Relaxed structures: TaAsO5

A uniaxial stress strained TaAsO5 along [110]. Positive strain is tensile. The atoms and the rest of the lattice relaxed, so that the only stress is the imposed one.

TaAsO5 (P4/nmm), relaxed in optPBE-vdW (VASP):
{"group": "P4/nmm", "origin": 2, "cell": {"a": 6.818, "c": 3.982}, "sites": [["As", "2a", 0.25, 0.75, 0], ["O", "2c", 0.25, 0.25, 0.2649], ["O", "8i", 0.0436, 0.75, 0.2433], ["Ta", "2c", 0.25, 0.25, 0.7364]]}

TaAsO5 (P4/nmm), relaxed in r2SCAN+rVV10 (our DFT code):
{"group": "P4/nmm", "origin": 2, "cell": {"a": 6.7, "c": 3.942}, "sites": [["As", "2a", 0.25, 0.75, 0], ["O", "2c", 0.25, 0.25, 0.2621], ["O", "8i", 0.0449, 0.75, 0.2414], ["Ta", "2c", 0.25, 0.25, 0.731]]}

TaAsO5 (P4/nmm), relaxed in optB88-vdW (CP2K):
{"group": "P4/nmm", "origin": 2, "cell": {"a": 6.769, "c": 3.923}, "sites": [["As", "2a", 0.25, 0.75, 0], ["O", "2c", 0.25, 0.25, 0.2619], ["O", "8i", 0.0429, 0.75, 0.2474], ["Ta", "2c", 0.25, 0.25, 0.7404]]}

TaAsO5 (P4/nmm), -1.2% uniaxial strain along [110], relaxed in r2SCAN (our DFT code) (doubtful: two programs disagree under PBEsol):
{"group": "Cmme", "cell": {"a": 9.379, "b": 9.544, "c": 3.977}, "sites": [["As", "4a", 0.25, 0, 0], ["O", "4g", 0, 0.25, 0.265], ["O", "16o", 0.1476, 0.1026, 0.7605], ["Ta", "4g", 0, 0.25, 0.7259]]}

TaAsO5 (P4/nmm), -1.2% uniaxial strain along [110], relaxed in PBEsol (our DFT code) (doubtful: two programs disagree under PBEsol):
{"group": "Cmme", "cell": {"a": 9.414, "b": 9.58, "c": 3.95}, "sites": [["As", "4a", 0.25, 0, 0], ["O", "4g", 0, 0.25, 0.2634], ["O", "16o", 0.1472, 0.103, 0.7577], ["Ta", "4g", 0, 0.25, 0.7327]]}

TaAsO5 (P4/nmm), -1.2% uniaxial strain along [110], relaxed in optPBE-vdW (VASP):
{"group": "Cmme", "cell": {"a": 9.525, "b": 9.693, "c": 3.995}, "sites": [["As", "4a", 0.25, 0, 0], ["O", "4g", 0, 0.25, 0.2635], ["O", "16o", 0.1472, 0.1032, 0.7558], ["Ta", "4g", 0, 0.25, 0.7319]]}

TaAsO5 (P4/nmm), -1.2% uniaxial strain along [110], relaxed in r2SCAN+rVV10 (our DFT code):
{"group": "Cmme", "cell": {"a": 9.361, "b": 9.527, "c": 3.954}, "sites": [["As", "4a", 0.25, 0, 0], ["O", "4g", 0, 0.25, 0.2605], ["O", "16o", 0.1478, 0.1025, 0.7578], ["Ta", "4g", 0, 0.25, 0.727]]}

TaAsO5 (P4/nmm), -1.2% uniaxial strain along [110], relaxed in HSE06 (our DFT code):
{"group": "Cmme", "cell": {"a": 9.382, "b": 9.546, "c": 3.987}, "sites": [["As", "4a", 0.25, 0, 0], ["O", "4g", 0, 0.25, 0.27], ["O", "16o", 0.1473, 0.1029, 0.7643], ["Ta", "4g", 0, 0.25, 0.7265]]}

TaAsO5 (P4/nmm), -2.4% uniaxial strain along [110], relaxed in r2SCAN (our DFT code) (doubtful: two programs disagree under PBEsol):
{"group": "Cmme", "cell": {"a": 9.265, "b": 9.594, "c": 3.99}, "sites": [["As", "4a", 0.25, 0, 0], ["O", "4g", 0, 0.25, 0.2637], ["O", "16o", 0.148, 0.1026, 0.7596], ["Ta", "4g", 0, 0.25, 0.7221]]}

TaAsO5 (P4/nmm), -2.4% uniaxial strain along [110], relaxed in PBEsol (our DFT code) (doubtful: two programs disagree under PBEsol):
{"group": "Cmme", "cell": {"a": 9.3, "b": 9.631, "c": 3.962}, "sites": [["As", "4a", 0.25, 0, 0], ["O", "4g", 0, 0.25, 0.2618], ["O", "16o", 0.1476, 0.103, 0.7567], ["Ta", "4g", 0, 0.25, 0.7285]]}

TaAsO5 (P4/nmm), -2.4% uniaxial strain along [110], relaxed in optPBE-vdW (VASP):
{"group": "Cmme", "cell": {"a": 9.41, "b": 9.744, "c": 4.009}, "sites": [["As", "4a", 0.25, 0, 0], ["O", "4g", 0, 0.25, 0.2622], ["O", "16o", 0.1475, 0.1032, 0.7549], ["Ta", "4g", 0, 0.25, 0.7276]]}

TaAsO5 (P4/nmm), -2.4% uniaxial strain along [110], relaxed in r2SCAN+rVV10 (our DFT code):
{"group": "Cmme", "cell": {"a": 9.248, "b": 9.579, "c": 3.966}, "sites": [["As", "4a", 0.25, 0, 0], ["O", "4g", 0, 0.25, 0.259], ["O", "16o", 0.1481, 0.1025, 0.7569], ["Ta", "4g", 0, 0.25, 0.723]]}

TaAsO5 (P4/nmm), -2.4% uniaxial strain along [110], relaxed in HSE06 (our DFT code):
{"group": "Cmme", "cell": {"a": 9.268, "b": 9.595, "c": 4.001}, "sites": [["As", "4a", 0.25, 0, 0], ["O", "4g", 0, 0.25, 0.2687], ["O", "16o", 0.1476, 0.1028, 0.7634], ["Ta", "4g", 0, 0.25, 0.7228]]}

TaAsO5 (P4/nmm), -3.6% uniaxial strain along [110], relaxed in r2SCAN (our DFT code) (doubtful: two programs disagree under PBEsol):
{"group": "Cmme", "cell": {"a": 9.151, "b": 9.643, "c": 4.005}, "sites": [["As", "4a", 0.25, 0, 0], ["O", "4g", 0, 0.25, 0.2625], ["O", "16o", 0.1483, 0.1026, 0.7588], ["Ta", "4g", 0, 0.25, 0.7183]]}

TaAsO5 (P4/nmm), -3.6% uniaxial strain along [110], relaxed in PBEsol (our DFT code) (doubtful: two programs disagree under PBEsol):
{"group": "Cmme", "cell": {"a": 9.185, "b": 9.683, "c": 3.975}, "sites": [["As", "4a", 0.25, 0, 0], ["O", "4g", 0, 0.25, 0.2604], ["O", "16o", 0.148, 0.103, 0.7558], ["Ta", "4g", 0, 0.25, 0.7246]]}

TaAsO5 (P4/nmm), -3.6% uniaxial strain along [110], relaxed in optPBE-vdW (VASP):
{"group": "Cmme", "cell": {"a": 9.294, "b": 9.794, "c": 4.024}, "sites": [["As", "4a", 0.25, 0, 0], ["O", "4g", 0, 0.25, 0.261], ["O", "16o", 0.148, 0.1032, 0.7541], ["Ta", "4g", 0, 0.25, 0.7235]]}

TaAsO5 (P4/nmm), -3.6% uniaxial strain along [110], relaxed in r2SCAN+rVV10 (our DFT code):
{"group": "Cmme", "cell": {"a": 9.134, "b": 9.63, "c": 3.979}, "sites": [["As", "4a", 0.25, 0, 0], ["O", "4g", 0, 0.25, 0.2577], ["O", "16o", 0.1485, 0.1025, 0.7561], ["Ta", "4g", 0, 0.25, 0.7191]]}

TaAsO5 (P4/nmm), -3.6% uniaxial strain along [110], relaxed in HSE06 (our DFT code):
{"group": "Cmme", "cell": {"a": 9.154, "b": 9.644, "c": 4.016}, "sites": [["As", "4a", 0.25, 0, 0], ["O", "4g", 0, 0.25, 0.2676], ["O", "16o", 0.148, 0.1028, 0.7626], ["Ta", "4g", 0, 0.25, 0.719]]}

TaAsO5 (P4/nmm), -3.6% uniaxial strain along [110], relaxed in optB88-vdW (CP2K):
{"group": "Cmme", "cell": {"a": 9.227, "b": 9.723, "c": 3.962}, "sites": [["As", "4a", 0.25, 0, 0], ["O", "4g", 0, 0.25, 0.2579], ["O", "16o", 0.1478, 0.1036, 0.7497], ["Ta", "4g", 0, 0.25, 0.7261]]}

TaAsO5 (P4/nmm), -3.6% uniaxial strain along [110], other dimensions held, relaxed in r2SCAN (our DFT code) (doubtful: two programs disagree under PBEsol):
{"group": "Cmme", "cell": {"a": 9.151, "b": 9.493, "c": 3.965}, "sites": [["As", "4a", 0.25, 0, 0], ["O", "4g", 0, 0.25, 0.2526], ["O", "16o", 0.1486, 0.1021, 0.7534], ["Ta", "4g", 0, 0.25, 0.7144]]}

TaAsO5 (P4/nmm), -3.6% uniaxial strain along [110], other dimensions held, relaxed in PBEsol (our DFT code) (doubtful: two programs disagree under PBEsol):
{"group": "Cmme", "cell": {"a": 9.185, "b": 9.528, "c": 3.939}, "sites": [["As", "4a", 0.25, 0, 0], ["O", "4g", 0, 0.25, 0.2511], ["O", "16o", 0.1483, 0.1025, 0.7503], ["Ta", "4g", 0, 0.25, 0.7206]]}

TaAsO5 (P4/nmm), -3.6% uniaxial strain along [110], other dimensions held, relaxed in optPBE-vdW (VASP):
{"group": "Cmme", "cell": {"a": 9.294, "b": 9.641, "c": 3.983}, "sites": [["As", "4a", 0.25, 0, 0], ["O", "4g", 0, 0.25, 0.2518], ["O", "16o", 0.1482, 0.1027, 0.7488], ["Ta", "4g", 0, 0.25, 0.7206]]}

TaAsO5 (P4/nmm), -3.6% uniaxial strain along [110], other dimensions held, relaxed in r2SCAN+rVV10 (our DFT code):
{"group": "Cmme", "cell": {"a": 9.134, "b": 9.475, "c": 3.942}, "sites": [["As", "4a", 0.25, 0, 0], ["O", "4g", 0, 0.25, 0.2484], ["O", "16o", 0.1487, 0.102, 0.7508], ["Ta", "4g", 0, 0.25, 0.715]]}

TaAsO5 (P4/nmm), -3.6% uniaxial strain along [110], other dimensions held, relaxed in HSE06 (our DFT code):
{"group": "Cmme", "cell": {"a": 9.154, "b": 9.496, "c": 3.973}, "sites": [["As", "4a", 0.25, 0, 0], ["O", "4g", 0, 0.25, 0.2569], ["O", "16o", 0.1483, 0.1024, 0.7569], ["Ta", "4g", 0, 0.25, 0.7151]]}
